Hf4TaSe8Te2 (P3m1)

Hf4TaSe8Te2 was built from Hf4ZrSe8Te2 (P3m1; itself made from HfSe2 by substitution) by replacing Zr by Ta.

We optimised the atoms and lattice with plane-wave r2SCAN+rVV10 in VASP, keeping the symmetry. We then ran the hybrid HSE06 (VASP) on the result. For comparison we relaxed it with rev-vdW-DF2 (Quantum ESPRESSO).

Computing times, on virtual CPUs of a shared Intel Xeon server
Method | k-points | One run
r2SCAN+rVV10 (VASP) | 11×11×1 | not given
rev-vdW-DF2 (Quantum ESPRESSO) | 11×11×1 | 11 min on 8 CPUs
MN15-L (VASP) | 11×11×1 | not given
SCAN (VASP) | 11×11×1 | not given
HSE06 (VASP) | 10×10×1 | not given
One run is the wall time to compute the 15-atom cell from scratch, at fixed geometry with those k-points, plus any analysis of its bands, orbitals and charges, which differs between methods. HSE06 (VASP) takes its exact exchange from every second k-point along each axis.

HSE06 tends to make a metal's bands too wide and its moments too large, so a GGA is often nearer to measurement. The density of states is a broadened average over interpolated bands, and can be 20% or more from the value at the Fermi level itself.

Trigonal, P3m1 (No. 156), with a = 3.740 Å, c = 31.773 Å
Se 1c (2/3, 1/3, 0.1460), 1b (1/3, 2/3, 0.0488), 1c (2/3, 1/3, 0.3536), 1c (2/3, 1/3, 0.5456), 1b (1/3, 2/3, 0.4498), 1c (2/3, 1/3, 0.7547), 1c (2/3, 1/3, 0.9505), 1b (1/3, 2/3, 0.8530)
Ta 1a (0, 0, 0.4017)
Te 1b (1/3, 2/3, 0.2529), 1b (1/3, 2/3, 0.6526)
Hf 1a (0, 0, 0.9996), 1a (0, 0, 0.1936), 1a (0, 0, 0.5934), 1a (0, 0, 0.8040)

Method | Formation energy (eV/atom) | Volume per atom (Å³) | Density of states within 0.4 eV of E_F (states/eV per atom)
r2SCAN+rVV10 | −1.279 | 25.66 | 0.27
HSE06 | n/a | n/a | 0.21
rev-vdW-DF2 | −1.108 | 25.16 | 0.30

It has no band gap in r2SCAN+rVV10, and the states at the Fermi level are mainly Ta d and Hf d. It has none in HSE06 either.